Relaxed structures: TiRu5Si4

Films of TiRu5Si4 with (110) faces were cut to different thicknesses. Each has the bulk's composition, and bare surfaces. Indices refer to the conventional cell of the ordered crystal (P4/mmm). The in-plane lattice was held at the bulk's, and all atoms relaxed.

The (110) surface of TiRu5Si4 (P4/mmm), 4.2 Å film, relaxed in r2SCAN:
20
Lattice="14.6841 0 0 0 4.1671 0 0 0 15.0783" pbc="T T F"
Ti 0 2.084 6.42
Ru 4.411 0 6.547
Ru 7.342 0 6.545
Ru 10.273 0 6.547
Si 2.965 2.084 6.506
Si 11.719 2.084 6.506
Ru 1.528 0 6.587
Ru 13.156 0 6.587
Si 5.881 2.084 6.577
Si 8.803 2.084 6.577
Si 5.881 0 8.501
Si 8.803 0 8.501
Ru 1.528 2.084 8.491
Ru 4.411 2.084 8.531
Ru 7.342 2.084 8.534
Ru 10.273 2.084 8.531
Ru 13.156 2.084 8.491
Si 2.965 0 8.572
Si 11.719 0 8.572
Ti 0 0 8.658

The (110) surface of TiRu5Si4 (P4/mmm), 4.2 Å film, relaxed in PBEsol:
20
Lattice="14.66 0 0 0 4.1564 0 0 0 15.0783" pbc="T T F"
Ti 0 2.078 6.412
Ru 7.33 0 6.55
Si 2.965 2.078 6.489
Si 11.695 2.078 6.489
Ru 1.52 0 6.603
Ru 4.401 0 6.551
Ru 10.259 0 6.551
Ru 13.14 0 6.603
Si 5.87 2.078 6.561
Si 8.79 2.078 6.561
Si 5.87 0 8.518
Si 8.79 0 8.518
Ru 1.52 2.078 8.475
Ru 4.401 2.078 8.528
Ru 7.33 2.078 8.529
Ru 10.259 2.078 8.528
Ru 13.14 2.078 8.475
Si 2.965 0 8.589
Si 11.695 0 8.589
Ti 0 0 8.666

The (110) surface of TiRu5Si4 (P4/mmm), 6.2 Å film, relaxed in r2SCAN:
30
Lattice="14.6841 0 0 0 4.1671 0 0 0 17.1566" pbc="T T F"
Ti 0 2.084 6.36
Si 2.94 2.084 6.458
Si 5.876 2.084 6.534
Si 8.808 2.084 6.534
Si 11.744 2.084 6.458
Ru 1.598 0 6.577
Ru 4.447 0 6.617
Ru 7.342 0 6.629
Ru 10.237 0 6.617
Ru 13.086 0 6.577
Ti 0 0 8.578
Si 2.971 0 8.578
Si 5.883 0 8.578
Si 8.801 0 8.578
Si 11.713 0 8.578
Ru 1.498 2.084 8.578
Ru 4.389 2.084 8.578
Ru 7.342 2.084 8.578
Ru 10.295 2.084 8.578
Ru 13.187 2.084 8.578
Ru 4.447 0 10.539
Ru 7.342 0 10.527
Ru 10.237 0 10.539
Ru 1.598 0 10.579
Ru 13.086 0 10.579
Si 5.876 2.084 10.622
Si 8.808 2.084 10.622
Si 2.94 2.084 10.698
Si 11.744 2.084 10.698
Ti 0 2.084 10.797

The (110) surface of TiRu5Si4 (P4/mmm), 6.2 Å film, relaxed in PBEsol:
30
Lattice="14.66 0 0 0 4.1564 0 0 0 17.1566" pbc="T T F"
Ti 0 2.078 6.378
Si 2.938 2.078 6.453
Si 5.869 2.078 6.525
Si 8.791 2.078 6.525
Si 11.722 2.078 6.453
Ru 1.594 0 6.588
Ru 4.439 0 6.62
Ru 7.33 0 6.63
Ru 10.22 0 6.62
Ru 13.065 0 6.588
Ti 0 0 8.578
Si 2.966 0 8.578
Si 5.875 0 8.578
Si 8.785 0 8.578
Si 11.694 0 8.578
Ru 1.491 2.078 8.578
Ru 4.378 2.078 8.578
Ru 7.33 2.078 8.578
Ru 10.282 2.078 8.578
Ru 13.169 2.078 8.578
Ru 4.439 0 10.536
Ru 7.33 0 10.527
Ru 10.22 0 10.536
Ru 1.594 0 10.568
Ru 13.065 0 10.568
Si 5.869 2.078 10.632
Si 8.791 2.078 10.632
Si 2.938 2.078 10.704
Si 11.722 2.078 10.704
Ti 0 2.078 10.779

The (110) surface of TiRu5Si4 (P4/mmm), 8.3 Å film, relaxed in r2SCAN:
40
Lattice="14.6841 0 0 0 4.1671 0 0 0 19.2349" pbc="T T F"
Ti 0 2.084 6.302
Si 2.949 2.084 6.446
Si 11.735 2.084 6.446
Ru 1.59 0 6.558
Ru 4.439 0 6.636
Ru 10.245 0 6.636
Ru 13.094 0 6.558
Si 5.893 2.084 6.55
Si 8.791 2.084 6.55
Ru 7.342 0 6.651
Ti 0 0 8.5
Si 2.956 0 8.564
Si 5.873 0 8.568
Si 8.811 0 8.568
Si 11.728 0 8.564
Ru 1.543 2.084 8.572
Ru 4.421 2.084 8.648
Ru 10.263 2.084 8.648
Ru 13.142 2.084 8.572
Ru 7.342 2.084 8.657
Ru 4.421 0 10.587
Ru 7.342 0 10.578
Ru 10.263 0 10.587
Ru 1.543 0 10.662
Ru 13.142 0 10.662
Ti 0 2.084 10.735
Si 2.956 2.084 10.671
Si 5.873 2.084 10.667
Si 8.811 2.084 10.667
Si 11.728 2.084 10.671
Ru 4.439 2.084 12.599
Ru 7.342 2.084 12.584
Ru 10.245 2.084 12.599
Si 5.893 0 12.684
Si 8.791 0 12.684
Ru 1.59 2.084 12.677
Ru 13.094 2.084 12.677
Si 2.949 0 12.789
Si 11.735 0 12.789
Ti 0 0 12.933

The (110) surface of TiRu5Si4 (P4/mmm), 8.3 Å film, relaxed in PBEsol:
40
Lattice="14.66 0 0 0 4.1564 0 0 0 19.2349" pbc="T T F"
Ti 0 2.078 6.322
Si 2.941 2.078 6.445
Si 11.719 2.078 6.445
Si 5.881 2.078 6.543
Si 8.779 2.078 6.543
Ru 1.583 0 6.572
Ru 4.428 0 6.639
Ru 10.232 0 6.639
Ru 13.077 0 6.572
Ru 7.33 0 6.653
Ti 0 0 8.507
Si 2.947 0 8.569
Si 5.864 0 8.572
Si 8.796 0 8.572
Si 11.713 0 8.569
Ru 1.536 2.078 8.574
Ru 4.411 2.078 8.649
Ru 10.249 2.078 8.649
Ru 13.124 2.078 8.574
Ru 7.33 2.078 8.657
Ru 4.411 0 10.586
Ru 7.33 0 10.578
Ru 10.249 0 10.586
Ru 1.536 0 10.66
Ru 13.124 0 10.66
Ti 0 2.078 10.728
Si 2.947 2.078 10.666
Si 5.864 2.078 10.663
Si 8.796 2.078 10.663
Si 11.713 2.078 10.666
Ru 4.428 2.078 12.595
Ru 7.33 2.078 12.582
Ru 10.232 2.078 12.595
Si 5.881 0 12.692
Si 8.779 0 12.692
Ru 1.583 2.078 12.663
Ru 13.077 2.078 12.663
Si 2.941 0 12.79
Si 11.719 0 12.79
Ti 0 0 12.913
